Relaxed structures: Ge2Si3C5

Sheets with different numbers of (001) layers were taken from layered Ge2Si3C5, stacked as in the bulk. Indices refer to the conventional cell of the ordered crystal (Imm2). Each sheet stands free in vacuum, and its atoms and in-plane lattice relaxed.

Ge2Si3C5 (Imm2), relaxed in r2SCAN+rVV10 (our DFT code):
{"group": "Imm2", "cell": {"a": 2.903, "b": 2.934, "c": 28.864}, "sites": [["C", "2a", 0, 0, 0.0587], ["C", "2a", 0, 0, 0.3425], ["C", "2a", 0, 0, 0.4978], ["C", "2a", 0, 0, 0.9197], ["C", "2b", 0, 0.5, 0.0277], ["Ge", "2a", 0, 0, 0.6698], ["Ge", "2b", 0, 0.5, 0.2972], ["Si", "2b", 0, 0.5, 0.458], ["Si", "2b", 0, 0.5, 0.5982], ["Si", "2b", 0, 0.5, 0.8804]]}

Ge2Si3C5 (Imm2), relaxed in rVV10 (our DFT code):
{"group": "Imm2", "cell": {"a": 2.944, "b": 2.967, "c": 28.983}, "sites": [["C", "2a", 0, 0, 0.0589], ["C", "2a", 0, 0, 0.3423], ["C", "2a", 0, 0, 0.4977], ["C", "2a", 0, 0, 0.9196], ["C", "2b", 0, 0.5, 0.0279], ["Ge", "2a", 0, 0, 0.6714], ["Ge", "2b", 0, 0.5, 0.2956], ["Si", "2b", 0, 0.5, 0.458], ["Si", "2b", 0, 0.5, 0.5985], ["Si", "2b", 0, 0.5, 0.88]]}

Ge2Si3C5 (Imm2), relaxed in LDA (CP2K):
{"group": "Imm2", "cell": {"a": 2.873, "b": 2.902, "c": 28.302}, "sites": [["C", "2a", 0, 0, 0.0592], ["C", "2a", 0, 0, 0.3406], ["C", "2a", 0, 0, 0.4984], ["C", "2a", 0, 0, 0.919], ["C", "2b", 0, 0.5, 0.0284], ["Ge", "2a", 0, 0, 0.6727], ["Ge", "2b", 0, 0.5, 0.2953], ["Si", "2b", 0, 0.5, 0.4579], ["Si", "2b", 0, 0.5, 0.5997], ["Si", "2b", 0, 0.5, 0.879]]}

A sheet of Ge2Si3C5 (Imm2), 1 layer, relaxed in r2SCAN+rVV10 (our DFT code):
10
Lattice="2.901 0 0 0 2.9552 0 0 0 23.8277" pbc="T T F"
Ge 0 1.478 6.598
C 0 0 7.859
Si 1.451 0 8.951
C 1.451 1.478 10.083
Si 0 1.478 11.188
C 0 0 12.332
C 1.451 0 13.194
C 1.451 1.478 14.091
Si 0 1.478 15.229
Ge 0 0 17.256

A sheet of Ge2Si3C5 (Imm2), 1 layer, relaxed in rVV10 (our DFT code):
10
Lattice="2.9524 0 0 0 2.9432 0 0 0 23.8277" pbc="T T F"
Ge 0 1.472 6.398
C 0 0 7.843
Si 1.476 0 8.924
C 1.476 1.472 10.09
Si 0 1.472 11.192
C 0 0 12.354
C 1.476 0 13.226
C 1.476 1.472 14.128
Si 0 1.472 15.269
Ge 0 0 17.356

A sheet of Ge2Si3C5 (Imm2), 1 layer, relaxed in LDA (CP2K):
10
Lattice="2.8714 0 0 0 2.915 0 0 0 23.8277" pbc="T T F"
Ge 0 1.458 6.62
C 0 0 7.879
Si 1.436 0 8.968
C 1.436 1.458 10.095
Si 0 1.458 11.196
C 0 0 12.342
C 1.436 0 13.188
C 1.436 1.458 14.064
Si 0 1.458 15.205
Ge 0 0 17.224

A sheet of Ge2Si3C5 (Imm2), 2 layers, relaxed in r2SCAN+rVV10 (our DFT code):
20
Lattice="2.9049 0 0 0 2.9357 0 0 0 38.2033" pbc="T T F"
Ge 0 1.468 6.542
C 0 0 7.833
Si 1.452 0 8.924
C 1.452 1.468 10.062
Si 0 1.468 11.166
C 0 0 12.314
C 1.452 0 13.177
C 1.452 1.468 14.071
Si 0 1.468 15.21
Ge 0 0 17.28
Ge 1.452 0 20.941
C 1.452 1.468 22.254
Si 0 1.468 23.343
C 0 0 24.485
Si 1.452 0 25.586
C 1.452 1.468 26.737
C 0 1.468 27.598
C 0 0 28.494
Si 1.452 0 29.631
Ge 1.452 1.468 31.669

A sheet of Ge2Si3C5 (Imm2), 2 layers, relaxed in rVV10 (our DFT code):
20
Lattice="2.9522 0 0 0 2.9457 0 0 0 38.2033" pbc="T T F"
Ge 0 1.473 6.31
C 0 0 7.756
Si 1.476 0 8.838
C 1.476 1.473 10.002
Si 0 1.473 11.107
C 0 0 12.267
C 1.476 0 13.139
C 1.476 1.473 14.039
Si 0 1.473 15.183
Ge 0 0 17.302
Ge 1.476 0 20.89
C 1.476 1.473 22.301
Si 0 1.473 23.382
C 0 0 24.546
Si 1.476 0 25.648
C 1.476 1.473 26.81
C 0 1.473 27.681
C 0 0 28.583
Si 1.476 0 29.725
Ge 1.476 1.473 31.81

A sheet of Ge2Si3C5 (Imm2), 2 layers, relaxed in LDA (CP2K):
20
Lattice="2.8748 0 0 0 2.9041 0 0 0 38.2033" pbc="T T F"
Ge 0 1.452 6.717
C 0 0 7.99
Si 1.437 0 9.078
C 1.437 1.452 10.208
Si 0 1.452 11.308
C 0 0 12.455
C 1.437 0 13.303
C 1.437 1.452 14.176
Si 0 1.452 15.319
Ge 0 0 17.387
Ge 1.437 0 20.852
C 1.437 1.452 22.139
Si 0 1.452 23.225
C 0 0 24.358
Si 1.437 0 25.456
C 1.437 1.452 26.606
C 0 1.452 27.452
C 0 0 28.327
Si 1.437 0 29.469
Ge 1.437 1.452 31.492
